Relaxed structures: ZrTi3N

One point defect at a time was put into ZrTi3N: Ti vacancy; Zr-on-Ti antisite. The perfect cell has 40 atoms. Its lattice was held, and the atoms relaxed.

ZrTi3N (Pm-3m), relaxed in r2SCAN+D3(BJ):
{"group": "Pm-3m", "cell": {"a": 4.215}, "sites": [["N", "1b", 0.5, 0.5, 0.5], ["Ti", "3c", 0, 0.5, 0.5], ["Zr", "1a", 0, 0, 0]]}

A neutral Ti vacancy in ZrTi3N (Pm-3m), 40-atom cell, relaxed in r2SCAN:
{"group": "P4/mmm", "cell": {"a": 8.479, "c": 8.479}, "sites": [["N", "2g", 0, 0, 0.2526], ["N", "2h", 0.5, 0.5, 0.2494], ["N", "4i", 0, 0.5, 0.2496], ["Ti", "1b", 0, 0, 0.5], ["Ti", "1c", 0.5, 0.5, 0], ["Ti", "1d", 0.5, 0.5, 0.5], ["Ti", "2e", 0, 0.5, 0.5], ["Ti", "2f", 0, 0.5, 0], ["Ti", "8s", 0, 0.2512, 0.2533], ["Ti", "8t", 0.2506, 0.5, 0.2461], ["Zr", "4j", 0.2401, 0.2401, 0], ["Zr", "4k", 0.2499, 0.2499, 0.5]]}

A neutral Ti vacancy in ZrTi3N (Pm-3m), 40-atom cell, relaxed in PBEsol:
{"group": "P4/mmm", "cell": {"a": 8.391, "c": 8.391}, "sites": [["N", "2g", 0, 0, 0.2484], ["N", "2h", 0.5, 0.5, 0.2499], ["N", "4i", 0, 0.5, 0.2496], ["Ti", "1b", 0, 0, 0.5], ["Ti", "1c", 0.5, 0.5, 0], ["Ti", "1d", 0.5, 0.5, 0.5], ["Ti", "2e", 0, 0.5, 0.5], ["Ti", "2f", 0, 0.5, 0], ["Ti", "8s", 0, 0.2495, 0.2507], ["Ti", "8t", 0.2503, 0.5, 0.2461], ["Zr", "4j", 0.2418, 0.2418, 0], ["Zr", "4k", 0.249, 0.249, 0.5]]}

A neutral Ti vacancy in ZrTi3N (Pm-3m), 40-atom cell, relaxed in r2SCAN+D3(BJ):
{"group": "P4/mmm", "cell": {"a": 8.429, "c": 8.429}, "sites": [["N", "2g", 0, 0, 0.2493], ["N", "2h", 0.5, 0.5, 0.2494], ["N", "4i", 0, 0.5, 0.2496], ["Ti", "1b", 0, 0, 0.5], ["Ti", "1c", 0.5, 0.5, 0], ["Ti", "1d", 0.5, 0.5, 0.5], ["Ti", "2e", 0, 0.5, 0.5], ["Ti", "2f", 0, 0.5, 0], ["Ti", "8s", 0, 0.2509, 0.2532], ["Ti", "8t", 0.2505, 0.5, 0.2458], ["Zr", "4j", 0.2391, 0.2391, 0], ["Zr", "4k", 0.2497, 0.2497, 0.5]]}

A neutral Zr-on-Ti antisite in ZrTi3N (Pm-3m), 40-atom cell, relaxed in r2SCAN:
{"group": "P4/mmm", "cell": {"a": 8.479, "c": 8.479}, "sites": [["N", "2g", 0, 0, 0.2609], ["N", "2h", 0.5, 0.5, 0.2496], ["N", "4i", 0, 0.5, 0.2499], ["Ti", "1b", 0, 0, 0.5], ["Ti", "1c", 0.5, 0.5, 0], ["Ti", "1d", 0.5, 0.5, 0.5], ["Ti", "2e", 0, 0.5, 0.5], ["Ti", "2f", 0, 0.5, 0], ["Ti", "8s", 0, 0.2515, 0.2543], ["Ti", "8t", 0.2503, 0.5, 0.2502], ["Zr", "1a", 0, 0, 0], ["Zr", "4j", 0.2516, 0.2516, 0], ["Zr", "4k", 0.2521, 0.2521, 0.5]]}

A neutral Zr-on-Ti antisite in ZrTi3N (Pm-3m), 40-atom cell, relaxed in PBEsol:
{"group": "P4/mmm", "cell": {"a": 8.391, "c": 8.391}, "sites": [["N", "2g", 0, 0, 0.2602], ["N", "2h", 0.5, 0.5, 0.2499], ["N", "4i", 0, 0.5, 0.2499], ["Ti", "1b", 0, 0, 0.5], ["Ti", "1c", 0.5, 0.5, 0], ["Ti", "1d", 0.5, 0.5, 0.5], ["Ti", "2e", 0, 0.5, 0.5], ["Ti", "2f", 0, 0.5, 0], ["Ti", "8s", 0, 0.2514, 0.2544], ["Ti", "8t", 0.2502, 0.5, 0.2502], ["Zr", "1a", 0, 0, 0], ["Zr", "4j", 0.252, 0.252, 0], ["Zr", "4k", 0.2518, 0.2518, 0.5]]}

A neutral Zr-on-Ti antisite in ZrTi3N (Pm-3m), 40-atom cell, relaxed in r2SCAN+D3(BJ):
{"group": "P4/mmm", "cell": {"a": 8.429, "c": 8.429}, "sites": [["N", "2g", 0, 0, 0.2609], ["N", "2h", 0.5, 0.5, 0.2496], ["N", "4i", 0, 0.5, 0.2499], ["Ti", "1b", 0, 0, 0.5], ["Ti", "1c", 0.5, 0.5, 0], ["Ti", "1d", 0.5, 0.5, 0.5], ["Ti", "2e", 0, 0.5, 0.5], ["Ti", "2f", 0, 0.5, 0], ["Ti", "8s", 0, 0.2515, 0.2543], ["Ti", "8t", 0.2502, 0.5, 0.2501], ["Zr", "1a", 0, 0, 0], ["Zr", "4j", 0.2515, 0.2515, 0], ["Zr", "4k", 0.2521, 0.2521, 0.5]]}
